Orthorhombic Mg2TiGeO6 from first principles

Mg2TiGeO6 was modelled from MgGeO3 (Cmcm) by making a 2 + 2 superlattice of Ge and Ti (001) planes.

How was it computed?
HSE06: hybrid DFT (VASP), gave the structure
r2SCAN: meta-GGA DFT (VASP), relaxed for itself
SevenNet-0: machine-learned potential, relaxed for itself

Computing times, on virtual CPUs of a shared Intel Xeon server
Method | k-points | One run
HSE06 (VASP) | 4×4×1 | 12 min on 16 CPUs
r2SCAN (VASP) | 7×7×2 | 3.3 min on 4 CPUs
SevenNet-0 | n/a | under 1 s on 1 CPU
One run is the wall time to compute the 20-atom cell from scratch, at fixed geometry with those k-points, plus any analysis of its bands, orbitals and charges, which differs between methods. Semilocal runs correct the energies, forces and stresses of HSE06 (VASP) for a coarse k-mesh, and a single run's time leaves them out.

The HSE06 k-mesh is coarse, which can put its gap about 0.1 eV off.

Where are the atoms?
{"space_group": "Amm2 (No. 38)", "abc_angstrom": [14.105, 2.834, 9.346], "angles": [90, 90, 90], "sites": [["O", "2b", 0.5, 0, 0.9022], ["O", "2a", 0, 0, 0.9257], ["O", "4c", 0.2453, 0, 0.086], ["O", "4c", 0.335, 0, 0.3637], ["O", "4c", 0.1502, 0, 0.376], ["O", "4c", 0.4092, 0, 0.6225], ["O", "4c", 0.0936, 0, 0.6379], ["Mg", "2b", 0.5, 0, 0.2476], ["Mg", "2a", 0, 0, 0.2699], ["Mg", "4c", 0.2393, 0, 0.7415], ["Ti", "4c", 0.373, 0, 0.9926], ["Ge", "4c", 0.1228, 0, 0.0071]]}

What does the calculation predict?
Property | Method and value
Band gap (eV) | HSE06 gives 3.81, r2SCAN gives 2.58
Formation energy (eV/atom) | HSE06 gives −2.560, r2SCAN gives −2.711, SevenNet-0 gives −2.459
Volume per atom (Å³) | HSE06 gives 9.34, r2SCAN gives 9.38, SevenNet-0 gives 9.66
Harmonic-mean electron mass (m_e) | r2SCAN gives 1.395

In HSE06 the gap is indirect; the valence edge is mainly O p; the conduction edge is mainly Ti d.

What is known of its stability?
At 0 K, SevenNet-0 finds it unstable, with imaginary vibration at the zone centre (down to 32i cm⁻¹).